Relaxed structures: HgBa2CuO4

One point defect at a time was put into HgBa2CuO4: O vacancy (5-fold site); Cu-on-Hg antisite; Hg interstitial. The perfect cell has 32 atoms. Its lattice was held, and the atoms relaxed.

A neutral Cu-on-Hg antisite in HgBa2CuO4 (P4/mmm), 32-atom cell, relaxed in PBEsol (VASP):
{"group": "I4/mmm", "cell": {"a": 7.743, "c": 19.252}, "sites": [["Ba", "16m", 0.2461, 0.2461, 0.1486], ["Cu", "2a", 0, 0, 0], ["Cu", "4d", 0, 0.5, 0.25], ["Cu", "4e", 0, 0, 0.2524], ["Hg", "2b", 0, 0, 0.5], ["Hg", "4c", 0, 0.5, 0], ["O", "4e", 0, 0, 0.0929], ["O", "4e", 0, 0, 0.3964], ["O", "8g", 0, 0.5, 0.1038], ["O", "16n", 0, 0.2498, 0.2507]]}
